Relaxed structures: CdHgS2

In CdHgS2, one Hg atom in 8 was replaced by Cu, Zn or Au. All runs used one cell of 32 atoms, in which the atoms and the lattice relaxed.

CdHgS2 (Pna21), relaxed in r2SCAN:
{"group": "Pna2_1", "cell": {"a": 7.239, "b": 8.348, "c": 6.809}, "sites": [["Cd", "4a", 0.0838, 0.6248, 0.0002], ["Hg", "4a", 0.0839, 0.1245, 0.0001], ["S", "4a", 0.0817, 0.6237, 0.6258], ["S", "4a", 0.0844, 0.1268, 0.6222]]}

Cu substituting for Hg in CdHgS2 (Pna21), 1 in 8, relaxed in r2SCAN:
32
Lattice="-7.1571 -0.01 -6.7899 7.1392 0.0028 -6.771 -0.0163 -8.2758 -6.7849" pbc="T T T"
Cd -0.619 -5.198 -17.036
S 0.551 -7.245 -16.106
Hg 0.578 -7.255 -13.568
Cd 0.563 -3.088 -13.566
Hg -3.051 -5.255 -13.528
Hg 4.256 -5.197 -13.543
S -4.416 -7.266 -12.782
S -0.492 -0.876 -12.845
S 2.967 -7.248 -12.662
S -0.63 -5.162 -12.681
S 2.968 -3.129 -12.729
Hg -0.614 -1.023 -10.328
Cd -4.229 -7.25 -10.244
Hg -4.187 -3.105 -10.174
Hg 2.954 -3.12 -10.153
Cd 2.904 -7.245 -10.119
Cd -0.59 -5.214 -10.132
S -3.003 -5.216 -9.346
S 4.174 -5.194 -9.325
S -6.602 -3.134 -9.343
S 0.541 -3.092 -9.318
S -2.979 -1.03 -9.315
S 4.138 -1.009 -9.328
S 0.582 -7.218 -9.112
Cu 0.586 -7.236 -6.795
Cd 0.578 -3.131 -6.766
Cd -3.041 -1.003 -6.766
Cd 4.226 -0.994 -6.785
S -0.458 -5.337 -6.008
S 2.991 -3.061 -5.955
S -0.643 -1.057 -5.918
Hg -0.553 -0.941 -3.353

Cu substituting for Hg in CdHgS2 (Pna21), 1 in 8, relaxed in PBEsol:
32
Lattice="-7.0905 -0.0071 -6.7251 7.0805 0.0012 -6.7144 -0.0098 -8.1906 -6.7234" pbc="T T T"
Cd -0.601 -5.144 -16.889
S 0.565 -7.169 -15.962
Hg 0.58 -7.178 -13.445
Hg -3.013 -5.197 -13.407
Hg 4.223 -5.145 -13.423
Cd 0.564 -3.048 -13.441
S -4.371 -7.188 -12.671
S -0.482 -0.857 -12.726
S 2.947 -7.173 -12.551
S -0.615 -5.107 -12.568
S 2.949 -3.095 -12.615
Cd -4.178 -7.172 -10.159
Hg -0.601 -1.009 -10.229
Hg -4.144 -3.072 -10.081
Hg 2.934 -3.088 -10.067
Cd 2.885 -7.17 -10.03
Cd -0.574 -5.165 -10.042
S -2.965 -5.158 -9.259
S -6.535 -3.099 -9.253
S 4.147 -5.139 -9.242
S 0.546 -3.059 -9.235
S -2.945 -1.017 -9.231
S 4.109 -0.999 -9.244
S 0.588 -7.147 -9.022
Cu 0.586 -7.163 -6.736
Cd 0.572 -3.104 -6.706
Cd -3.009 -0.987 -6.704
Cd 4.193 -0.988 -6.722
S -0.453 -5.29 -5.957
S 2.965 -3.035 -5.901
S -0.631 -1.045 -5.863
Hg -0.551 -0.937 -3.321

Zn substituting for Hg in CdHgS2 (Pna21), 1 in 8, relaxed in r2SCAN:
32
Lattice="-7.1945 -0.0005 -6.774 7.1929 -0.0011 -6.7723 -0.0004 -8.2961 -6.7742" pbc="T T T"
Cd -0.594 -5.203 -16.998
S 0.598 -7.243 -16.088
Hg 0.588 -7.268 -13.536
Hg -3.031 -5.213 -13.534
Hg 4.247 -5.23 -13.542
Cd 0.598 -3.104 -13.544
S -4.365 -7.279 -12.771
S -0.511 -0.908 -12.813
S -0.614 -5.168 -12.663
S 3.006 -3.135 -12.727
S 2.989 -7.275 -12.644
Hg -0.593 -1.007 -10.254
Cd -4.234 -7.259 -10.221
Hg -4.194 -3.113 -10.156
Hg 2.992 -3.118 -10.154
Cd 2.967 -7.264 -10.099
Cd -0.587 -5.205 -10.114
S -3 -5.223 -9.342
S 4.224 -5.199 -9.335
S -6.614 -3.137 -9.321
S 0.574 -3.096 -9.317
S -2.98 -1.03 -9.31
S 4.172 -1.004 -9.32
S 0.61 -7.237 -9.143
Zn 0.604 -7.257 -6.781
Cd 0.599 -3.124 -6.766
Cd -3.028 -1.024 -6.763
Cd 4.236 -0.998 -6.774
S -0.487 -5.317 -6
S 3.009 -3.07 -5.953
S -0.632 -1.061 -5.908
Hg -0.582 -0.994 -3.335

Zn substituting for Hg in CdHgS2 (Pna21), 1 in 8, relaxed in PBEsol:
32
Lattice="-7.1293 -0.0003 -6.7144 7.1285 -0.0012 -6.7135 0.0001 -8.2223 -6.7149" pbc="T T T"
Cd -0.586 -5.158 -16.849
S 0.595 -7.18 -15.944
Hg 0.585 -7.203 -13.413
Hg -3.001 -5.163 -13.417
Hg 4.209 -5.182 -13.425
Cd 0.594 -3.076 -13.426
S -4.318 -7.212 -12.658
S -0.509 -0.904 -12.696
S -0.607 -5.123 -12.555
S 2.98 -3.108 -12.614
S 2.965 -7.209 -12.535
Hg -0.587 -0.997 -10.159
Cd -4.193 -7.193 -10.131
Hg -4.158 -3.085 -10.067
Hg 2.964 -3.091 -10.067
Cd 2.943 -7.199 -10.012
Cd -0.58 -5.159 -10.028
S -2.972 -5.173 -9.259
S 4.187 -5.151 -9.253
S -6.554 -3.108 -9.239
S 0.569 -3.068 -9.237
S -2.954 -1.022 -9.23
S 4.133 -0.997 -9.239
S 0.604 -7.175 -9.07
Zn 0.6 -7.194 -6.722
Cd 0.593 -3.095 -6.709
Cd -3 -1.015 -6.705
Cd 4.196 -0.991 -6.715
S -0.485 -5.266 -5.946
S 2.981 -3.045 -5.899
S -0.626 -1.05 -5.856
Hg -0.581 -0.989 -3.306

Au substituting for Hg in CdHgS2 (Pna21), 1 in 8, relaxed in r2SCAN:
32
Lattice="-7.19 -0.01 -6.8327 7.1554 0.0047 -6.796 -0.0258 -8.3379 -6.8176" pbc="T T T"
Cd -0.651 -5.226 -17.062
S 0.531 -7.301 -16.191
Hg 0.582 -7.308 -13.634
Hg -3.054 -5.258 -13.614
Hg 4.228 -5.196 -13.609
Cd 0.558 -3.13 -13.633
S -4.303 -7.307 -12.769
S 2.986 -7.296 -12.761
S -0.631 -5.209 -12.774
S 2.956 -3.125 -12.78
S -0.567 -1.003 -12.832
Hg -0.639 -1.05 -10.298
Cd -4.232 -7.305 -10.226
Cd 2.919 -7.296 -10.214
Cd -0.627 -5.227 -10.226
Hg -4.223 -3.129 -10.234
Hg 2.95 -3.139 -10.202
S -3.025 -5.231 -9.385
S 4.149 -5.236 -9.364
S -6.637 -3.151 -9.385
S 0.535 -3.139 -9.358
S -3.036 -1.032 -9.364
S 4.142 -1.036 -9.353
S 0.546 -7.283 -9.334
Au 0.603 -7.29 -6.85
Cd 0.579 -3.132 -6.809
Cd -3.046 -1.02 -6.814
Cd 4.217 -1.028 -6.807
S -0.53 -5.254 -5.973
S 2.983 -3.096 -5.974
S -0.641 -1.054 -5.988
Hg -0.588 -1.003 -3.42

Au substituting for Hg in CdHgS2 (Pna21), 1 in 8, relaxed in PBEsol:
32
Lattice="-7.1258 -0.0076 -6.7589 7.1176 0.0027 -6.75 -0.0101 -8.2406 -6.7574" pbc="T T T"
Cd -0.613 -5.16 -16.912
S 0.572 -7.214 -16.056
Hg 0.601 -7.22 -13.523
Hg -2.997 -5.198 -13.489
Hg 4.209 -5.134 -13.497
Cd 0.576 -3.077 -13.511
S -4.253 -7.22 -12.666
S 2.984 -7.211 -12.659
S -0.597 -5.144 -12.661
S 2.954 -3.082 -12.671
S -0.553 -0.977 -12.708
Hg -0.617 -1.041 -10.193
Cd -4.174 -7.216 -10.146
Cd 2.925 -7.211 -10.136
Cd -0.595 -5.174 -10.135
Hg -4.172 -3.095 -10.135
Hg 2.951 -3.1 -10.119
S -2.972 -5.169 -9.297
S 4.147 -5.172 -9.287
S -6.563 -3.107 -9.287
S 0.56 -3.104 -9.275
S -2.99 -1.021 -9.276
S 4.141 -1.022 -9.279
S 0.583 -7.201 -9.239
Au 0.593 -7.211 -6.787
Cd 4.189 -1.022 -6.754
Cd 0.582 -3.109 -6.747
Cd -3.005 -1.002 -6.748
S -0.529 -5.208 -5.919
S 2.967 -3.071 -5.924
S -0.62 -1.043 -5.933
Hg -0.577 -0.989 -3.391
